Relaxed structures: AlN

The amount of Pb in strained AlN was varied, by putting it in place of one Al atom in cells of 72, 48 and 32 atoms. In each cell the atoms and the lattice normal to the strained plane relaxed.

Pb substituting for Al in AlN (P63mc), under +1% of biaxial strain in the (0001) plane, 2.78% Pb, spin-polarized, relaxed in PBEsol:
{"group": "P3m1", "cell": {"a": 9.413, "c": 10.033}, "sites": [["Al", "1a", 0, 0, 0.7456], ["Al", "1b", "1/3", "2/3", 0.2489], ["Al", "1b", "1/3", "2/3", 0.7491], ["Al", "1c", "2/3", "1/3", 0.2483], ["Al", "1c", "2/3", "1/3", 0.7491], ["Al", "3d", 0.2221, 0.4442, 0.4987], ["Al", "3d", 0.2225, 0.445, 0.9991], ["Al", "3d", 0.227, 0.1135, 0.9906], ["Al", "3d", 0.2278, 0.1139, 0.5095], ["Al", "3d", 0.5554, 0.1108, 0], ["Al", "3d", 0.5558, 0.1116, 0.4987], ["Al", "6e", 0.0012, 0.3366, 0.75], ["Al", "6e", 0.3379, 0.0008, 0.2489], ["N", "1a", 0, 0, 0.4836], ["N", "1a", 0, 0, 0.9403], ["N", "1b", "1/3", "2/3", 0.4395], ["N", "1b", "1/3", "2/3", 0.9403], ["N", "1c", "2/3", "1/3", 0.4394], ["N", "1c", "2/3", "1/3", 0.9404], ["N", "3d", 0.222, 0.444, 0.1908], ["N", "3d", 0.2225, 0.4449, 0.689], ["N", "3d", 0.2277, 0.1138, 0.6982], ["N", "3d", 0.2545, 0.1272, 0.1771], ["N", "3d", 0.5557, 0.1114, 0.1904], ["N", "3d", 0.5558, 0.1116, 0.6888], ["N", "6e", 0.0022, 0.3372, 0.9385], ["N", "6e", 0.3327, 0.0007, 0.4404], ["Pb", "1a", 0, 0, 0.2544]]}

Pb substituting for Al in AlN (P63mc), under +1% of biaxial strain in the (0001) plane, 4.17% Pb, spin-polarized, relaxed in PBEsol:
{"group": "R3", "cell": {"a": 10.87, "c": 15.137}, "sites": [["Al", "3a", 0, 0, 0.1665], ["Al", "3a", 0, 0, 0.5008], ["Al", "9b", 0.0001, 0.8291, 0.0049], ["Al", "9b", 0.0003, 0.4984, 0.8335], ["Al", "9b", 0.0004, 0.8301, 0.661], ["Al", "9b", 0.0008, 0.3324, 0.6674], ["Al", "9b", 0.0054, 0.5038, 0.1652], ["Al", "9b", 0.166, 0.1655, 0.3338], ["Al", "9b", 0.169, 0.8299, 0.8355], ["N", "3a", 0, 0, 0.0385], ["N", "3a", 0, 0, 0.3733], ["N", "3a", 0, 0, 0.6825], ["N", "9b", 0.0022, 0.3343, 0.5405], ["N", "9b", 0.0029, 0.5013, 0.3761], ["N", "9b", 0.0034, 0.838, 0.2065], ["N", "9b", 0.1402, 0.6675, 0.5487], ["N", "9b", 0.1652, 0.335, 0.0411], ["N", "9b", 0.1663, 0.832, 0.372], ["N", "9b", 0.168, 0.1651, 0.5359], ["Pb", "3a", 0, 0, 0.8321]]}

Pb substituting for Al in AlN (P63mc), under +1% of biaxial strain in the (0001) plane, 6.25% Pb, spin-polarized, relaxed in PBEsol:
32
Lattice="-4.7086 2.7185 -5.0878 -4.7048 2.7163 5.0832 3.1397 5.4337 5.0855" pbc="T T T"
Pb -3.14 3.625 -2.51
N -6.236 3.621 -0.639
N -4.685 6.308 -0.639
N -3.129 3.618 -0.21
Al -3.135 7.233 -0.011
Al -4.736 4.546 0.087
Al -1.533 4.552 0.101
N -0.248 1.955 1.778
N 0.014 6.974 1.78
N -6.032 7.37 1.777
N -3.087 7.26 1.911
N -4.749 4.553 2.002
N -1.58 4.552 2.008
Al -3.149 3.63 2.519
Al -0.02 3.65 2.538
Al -1.568 6.333 2.545
Al -4.645 6.375 2.536
Al -3.171 9.061 2.535
N 1.529 6.318 4.448
N -4.707 6.386 4.446
N -6.296 9.029 4.448
N -3.148 3.629 4.479
N -1.554 6.373 4.45
Al -1.535 4.545 4.994
Al -4.754 4.556 4.991
Al -4.704 9.927 4.991
Al -3.123 7.25 5.074
Al 0 7.203 5.187
N -3.122 7.194 6.997
N -0.024 7.243 7.093
Al -1.56 6.342 7.63
Al -3.135 8.986 7.622
